Relaxed structures: Li2TaNbO6

In Li2TaNbO6, one Ta atom in 4 was replaced by Hf or W. All runs used one cell of 40 atoms, in which the atoms and the lattice relaxed.

Hf substituting for Ta in Li2TaNbO6 (R-3), 1 in 4, relaxed in PBEsol (VASP):
{"group": "R-3", "cell": {"a": 10.363, "c": 13.777}, "sites": [["Hf", "3b", 0, 0, 0.5], ["Li", "6c", 0, 0, 0.2787], ["Li", "18f", 0.0036, 0.5036, 0.776], ["Nb", "3a", 0, 0, 0], ["Nb", "9e", 0, 0.5, 0], ["O", "18f", 0.0008, 0.1896, 0.2492], ["O", "18f", 0.0065, 0.6926, 0.2438], ["O", "18f", 0.0191, 0.8498, 0.4125], ["O", "18f", 0.0262, 0.1676, 0.9177], ["Ta", "9d", 0, 0.5, 0.5]]}

W substituting for Ta in Li2TaNbO6 (R-3), 1 in 4, spin-polarized, relaxed in PBEsol (VASP):
{"group": "R-3", "cell": {"a": 10.344, "c": 13.687}, "sites": [["Li", "6c", 0, 0, 0.2599], ["Li", "18f", 0.0008, 0.5003, 0.2801], ["Nb", "3a", 0, 0, 0], ["Nb", "9e", 0, 0.5, 0], ["O", "18f", 0.0019, 0.8111, 0.748], ["O", "18f", 0.0045, 0.3119, 0.7455], ["O", "18f", 0.0228, 0.1684, 0.9182], ["O", "18f", 0.0252, 0.8623, 0.4175], ["Ta", "9d", 0, 0.5, 0.5], ["W", "3b", 0, 0, 0.5]]}
